Relaxed structures: WO3

In WO3, one W atom in 8 was replaced by Li, Co or Zn. All runs used one cell of 32 atoms, in which the atoms and the lattice relaxed.

Li substituting for W in WO3 (P4/ncc), 1 in 8, spin-polarized, relaxed in r2SCAN:
{"group": "Fmm2", "cell": {"a": 11.033, "b": 14.747, "c": 11.044}, "sites": [["Li", "4a", 0, 0, 0.8901], ["O", "8c", 0, 0.1225, 0.3751], ["O", "8c", 0, 0.1311, 0.8676], ["O", "8d", 0.0545, 0, 0.7076], ["O", "8d", 0.1249, 0, 0.2334], ["O", "8d", 0.1261, 0, 0.4846], ["O", "8d", 0.1332, 0, 0.9817], ["O", "16e", 0.125, 0.2473, 0.0153], ["O", "16e", 0.1286, 0.2426, 0.2624], ["O", "16e", 0.2371, 0.1209, 0.635], ["W", "4a", 0, 0, 0.3378], ["W", "8b", 0.25, 0.25, 0.1587], ["W", "8c", 0, 0.2443, 0.9101], ["W", "8d", 0.2466, 0, 0.0843]]}

Li substituting for W in WO3 (P4/ncc), 1 in 8, spin-polarized, relaxed in PBEsol:
{"group": "Fmm2", "cell": {"a": 10.943, "b": 14.826, "c": 10.998}, "sites": [["Li", "4a", 0, 0, 0.8881], ["O", "8c", 0, 0.1226, 0.3753], ["O", "8c", 0, 0.1305, 0.8673], ["O", "8d", 0.0554, 0, 0.7062], ["O", "8d", 0.1255, 0, 0.4853], ["O", "8d", 0.1265, 0, 0.2351], ["O", "8d", 0.1319, 0, 0.9839], ["O", "16e", 0.1256, 0.2477, 0.0147], ["O", "16e", 0.1275, 0.243, 0.2621], ["O", "16e", 0.2377, 0.1213, 0.6351], ["W", "4a", 0, 0, 0.3416], ["W", "8b", 0.25, 0.25, 0.156], ["W", "8c", 0, 0.2442, 0.9069], ["W", "8d", 0.246, 0, 0.0878]]}

Li substituting for W in WO3 (P4/ncc), 1 in 8, spin-polarized, relaxed in r2SCAN+rVV10:
{"group": "Fmm2", "cell": {"a": 10.988, "b": 14.733, "c": 10.99}, "sites": [["Li", "4a", 0, 0, 0.8891], ["O", "8c", 0, 0.1226, 0.3756], ["O", "8c", 0, 0.1303, 0.8673], ["O", "8d", 0.0548, 0, 0.7074], ["O", "8d", 0.1253, 0, 0.4846], ["O", "8d", 0.1256, 0, 0.2333], ["O", "8d", 0.1334, 0, 0.9806], ["O", "16e", 0.1254, 0.247, 0.0154], ["O", "16e", 0.128, 0.2424, 0.2628], ["O", "16e", 0.2364, 0.1208, 0.6356], ["W", "4a", 0, 0, 0.3385], ["W", "8b", 0.25, 0.25, 0.1584], ["W", "8c", 0, 0.2439, 0.9094], ["W", "8d", 0.2465, 0, 0.0846]]}

Co substituting for W in WO3 (P4/ncc), 1 in 8, spin-polarized, relaxed in r2SCAN:
32
Lattice="-5.35 5.3442 0 -5.3635 -5.3578 0 5.3567 0.0068 7.4334" pbc="T T T"
O -5.27 -2.682 0.045
O -8.078 0.123 0.021
O -5.467 2.696 0.054
O -4.221 -4.331 1.869
W -5.641 -2.481 1.869
O -3.818 -1.542 1.869
O -1.094 -1.103 1.869
O -6.537 -0.973 1.869
W -2.644 -0.191 1.869
Co -8.073 0.218 1.869
O -4.182 1.199 1.869
O -7.069 1.544 1.869
O -1.553 1.629 1.869
W -5.026 2.78 1.869
O -3.673 3.879 1.869
O -2.728 -5.221 3.717
O -5.27 -2.682 3.693
O -0.117 -2.648 3.684
O -2.678 0.004 3.739
O 1.525 -1.564 5.522
W 2.681 -0.198 5.493
O -4.274 1.11 5.52
O -1.578 1.556 5.528
O -1.13 4.206 5.516
O -1.585 -3.795 5.644
W -0.066 -2.877 5.585
O -3.832 -1.571 5.649
W -0.059 2.474 5.586
O -1.137 -1.145 5.655
W -2.676 -0.204 5.678
O 1.083 1.117 5.652
O 2.679 0.01 7.432

Co substituting for W in WO3 (P4/ncc), 1 in 8, spin-polarized, relaxed in PBEsol:
32
Lattice="-5.3529 5.3437 0 -5.3467 -5.3376 0 5.3498 -0.0031 7.4626" pbc="T T T"
O -5.282 -2.656 0.038
O -8.046 0.109 0.034
O -5.451 2.681 0.048
O -4.188 -4.268 1.876
W -5.602 -2.477 1.876
O -3.844 -1.509 1.876
O -1.12 -1.132 1.876
O -6.556 -0.998 1.876
W -2.644 -0.153 1.876
Co -8.071 0.255 1.876
O -4.15 1.214 1.876
O -7.01 1.549 1.876
O -1.523 1.57 1.876
W -5.067 2.776 1.876
O -3.733 3.912 1.876
O -2.694 -5.235 3.719
O -5.282 -2.656 3.714
O -0.099 -2.662 3.705
O -2.679 -0.009 3.761
O 1.493 -1.541 5.541
W 2.68 -0.174 5.513
W -0.046 -2.846 5.608
O -4.238 1.137 5.564
O -1.563 1.53 5.555
W -0.05 2.494 5.607
O -1.154 4.176 5.55
O -1.56 -3.81 5.66
O -3.857 -1.538 5.674
O -1.151 -1.164 5.665
W -2.67 -0.171 5.702
O 1.112 1.134 5.651
O 2.671 -0.012 7.454

Co substituting for W in WO3 (P4/ncc), 1 in 8, spin-polarized, relaxed in r2SCAN+rVV10:
32
Lattice="-5.3053 5.2934 0 -5.3228 -5.311 0 5.314 0.0088 7.423" pbc="T T T"
O -5.217 -2.665 0.044
O -8.019 0.128 0.024
O -5.431 2.667 0.054
O -4.227 -4.316 1.866
W -5.585 -2.455 1.866
O -3.747 -1.577 1.866
O -1.036 -1.049 1.866
O -6.45 -0.925 1.866
W -2.619 -0.184 1.866
Co -8.01 0.222 1.866
O -4.178 1.146 1.866
O -7.046 1.579 1.866
O -1.571 1.641 1.866
W -4.988 2.752 1.866
O -3.601 3.812 1.866
O -2.714 -5.165 3.708
O -5.217 -2.665 3.689
O -0.126 -2.626 3.678
O -2.655 -0.008 3.736
O 1.554 -1.601 5.503
W 2.658 -0.19 5.481
O -4.286 1.045 5.506
O -1.615 1.584 5.511
O -1.074 4.208 5.501
O -1.624 -3.718 5.644
W -0.076 -2.847 5.577
O 1.028 1.054 5.649
W -0.067 2.455 5.578
O -3.76 -1.61 5.653
O -1.083 -1.094 5.654
W -2.656 -0.199 5.674
O 2.659 0.001 7.419

Zn substituting for W in WO3 (P4/ncc), 1 in 8, spin-polarized, relaxed in r2SCAN:
{"group": "Fmm2", "cell": {"a": 10.984, "b": 15.06, "c": 10.927}, "sites": [["O", "8c", 0, 0.1231, 0.8784], ["O", "8c", 0, 0.1328, 0.3905], ["O", "8d", 0.1191, 0, 0.5245], ["O", "8d", 0.122, 0, 0.0055], ["O", "8d", 0.1257, 0, 0.7529], ["O", "8d", 0.1296, 0, 0.2588], ["O", "16e", 0.1251, 0.2488, 0.2444], ["O", "16e", 0.1274, 0.2431, 0.9963], ["O", "16e", 0.2424, 0.1238, 0.6227], ["W", "4a", 0, 0, 0.8583], ["W", "8b", 0.25, 0.25, 0.1013], ["W", "8c", 0, 0.2459, 0.351], ["W", "8d", 0.2258, 0, 0.132], ["Zn", "4a", 0, 0, 0.3816]]}

Zn substituting for W in WO3 (P4/ncc), 1 in 8, spin-polarized, relaxed in r2SCAN+rVV10:
{"group": "Fmm2", "cell": {"a": 10.95, "b": 15.028, "c": 10.889}, "sites": [["O", "8c", 0, 0.1233, 0.8777], ["O", "8c", 0, 0.1323, 0.3919], ["O", "8d", 0.1191, 0, 0.5246], ["O", "8d", 0.1218, 0, 0.0049], ["O", "8d", 0.1261, 0, 0.7524], ["O", "8d", 0.1292, 0, 0.2591], ["O", "16e", 0.1253, 0.2482, 0.2443], ["O", "16e", 0.127, 0.2427, 0.9959], ["O", "16e", 0.2416, 0.1238, 0.6225], ["W", "4a", 0, 0, 0.8582], ["W", "8b", 0.25, 0.25, 0.1016], ["W", "8c", 0, 0.2456, 0.3516], ["W", "8d", 0.2258, 0, 0.132], ["Zn", "4a", 0, 0, 0.3822]]}
